Relaxed structures: ZnS

One point defect at a time was put into ZnS: Zn vacancy (site 1 of 8); Zn vacancy (site 8 of 8). The perfect cell has 48 atoms. Its lattice was held, and the atoms relaxed.

A neutral Zn vacancy (site 1 of 8) in ZnS (P3m1), 48-atom cell, spin-polarized, relaxed in PBE (GPAW):
{"group": "P31m", "cell": {"a": 6.661, "c": 25.145}, "sites": [["S", "1a", 0, 0, 0.2167], ["S", "1a", 0, 0, 0.5932], ["S", "2b", "1/3", "2/3", 0.2184], ["S", "2b", "1/3", "2/3", 0.5933], ["S", "3c", 0, 0.3328, 0.9701], ["S", "3c", 0, 0.3333, 0.7186], ["S", "3c", 0, 0.3334, 0.3428], ["S", "3c", 0, 0.6666, 0.4679], ["S", "3c", 0, "2/3", 0.8444], ["S", "3c", 0, 0.6697, 0.0954], ["Zn", "1a", 0, 0, 0.4992], ["Zn", "2b", "1/3", "2/3", 0.1239], ["Zn", "2b", "1/3", "2/3", 0.4993], ["Zn", "3c", 0, 0.3268, 0.2477], ["Zn", "3c", 0, 0.3333, 0.6248], ["Zn", "3c", 0, 0.3334, 0.8766], ["Zn", "3c", 0, 0.6666, 0.7505], ["Zn", "3c", 0, 0.6667, 0.0035], ["Zn", "3c", 0, 0.6671, 0.3736]]}

A neutral Zn vacancy (site 8 of 8) in ZnS (P3m1), 48-atom cell, spin-polarized, relaxed in PBE (GPAW):
{"group": "P31m", "cell": {"a": 6.661, "c": 25.145}, "sites": [["S", "1a", 0, 0, 0.3415], ["S", "1a", 0, 0, 0.7181], ["S", "1a", 0, 0, 0.9697], ["S", "2b", "1/3", "2/3", 0.3434], ["S", "2b", "1/3", "2/3", 0.7182], ["S", "2b", "1/3", "2/3", 0.9696], ["S", "3c", 0, 0.3328, 0.095], ["S", "3c", 0, 0.3333, 0.8439], ["S", "3c", 0, 0.3333, 0.4676], ["S", "3c", 0, 0.6666, 0.5928], ["S", "3c", 0, 0.6698, 0.2203], ["Zn", "1a", 0, 0, 0.6241], ["Zn", "1a", 0, 0, 0.8758], ["Zn", "2b", "1/3", "2/3", 0.2488], ["Zn", "2b", "1/3", "2/3", 0.6242], ["Zn", "2b", "1/3", "2/3", 0.8758], ["Zn", "3c", 0, 0.3267, 0.3725], ["Zn", "3c", 0, 0.3333, 0.7499], ["Zn", "3c", 0, 0.3335, 0.0017], ["Zn", "3c", 0, 0.6668, 0.1284], ["Zn", "3c", 0, 0.6671, 0.4985]]}
